Computed properties of CoAg2CuSn4 (P3m1)

CoAg2CuSn4 was modelled from CoAu2CuSn4 (P3m1; itself made from SnCu by substitution) by replacing Au by Ag.

Structure relaxed by r2SCAN in our DFT code. Also run on that structure: the hybrid HSE06 (our DFT code). Relaxed separately: PBEsol (our DFT code) and the machine-learned potential PET-OMat-S.

Computing times, on virtual CPUs of a shared AMD EPYC server
Method | k-points | One run
r2SCAN (our DFT code) | 11×11×4 | 2.4 min on 1 CPU
r2SCAN (GPAW) | 11×11×4 | not given
PBEsol (our DFT code) | 11×11×4 | 1.7 min on 1 CPU
MVS (VASP) | 11×11×4 | not given
r2SCAN+rVV10 (our DFT code) | 11×11×4 | 93 s on 1 CPU
HSE06 (our DFT code) | 9×9×3 | 84 s on 8 CPUs
HISS (our DFT code) | 9×9×3 | 2.9 min on 8 CPUs
PET-OMat-S | n/a | under 1 s on 1 CPU
PBEsol+DMFT (w2dynamics) | 10×10×4 | not given
One run is the wall time to compute the 8-atom cell from scratch, at fixed geometry with those k-points, plus any analysis of its bands, orbitals and charges, which differs between methods. DMFT's k-points and times are for primitive cells, which can have fewer atoms, and one run covers its bands and all the iterations of its loop.

The properties listed below are for a state with no moment on Co. HSE06 tends to make a metal's bands too wide and its moments too large, so a GGA is often nearer to measurement. The density of states is a broadened average over interpolated bands, and can be 20% or more from the value at the Fermi level itself.

{"space_group": "P3m1 (No. 156)", "abc_angstrom": [4.125, 4.125, 10.941], "angles": [90, 90, 120], "sites": [["Co", "1a", 0, 0, 0.74], ["Cu", "1a", 0, 0, 0.5141], ["Sn", "1b", 0.3333, 0.6667, 0.1258], ["Sn", "1c", 0.6667, 0.3333, 0.4013], ["Sn", "1b", 0.3333, 0.6667, 0.6363], ["Sn", "1c", 0.6667, 0.3333, 0.8347], ["Ag", "1a", 0, 0, 0.986], ["Ag", "1a", 0, 0, 0.2619]]}

Method | Formation energy (eV/atom) | Volume per atom (Å³) | Bulk modulus (GPa) | Density of states at E_F (states/eV per atom)
r2SCAN | 0.103 | 20.15 | n/a | 0.40
HSE06 | n/a | n/a | n/a | 0.32
PBEsol | −0.025 | 19.68 | n/a | 0.42
PET-OMat-S | 0.025 | 20.94 | 70 | n/a

It has no band gap in r2SCAN, and the states at the Fermi level are mainly Sn p and Co d. It has none in HSE06 or HISS either. Dynamical mean-field theory (PBEsol+DMFT in w2dynamics; U = 7.3 eV and J = 0.88 eV on Co d) describes the paramagnet at 600 K. Such results depend on U and J. The paramagnet is a Fermi liquid. It has a mass enhancement of 1.2 and no large unscreened d moment.

At 0 K, PET-OMat-S finds no imaginary vibration in a supercell of 32 atoms. In r2SCAN it is unstable against its elements.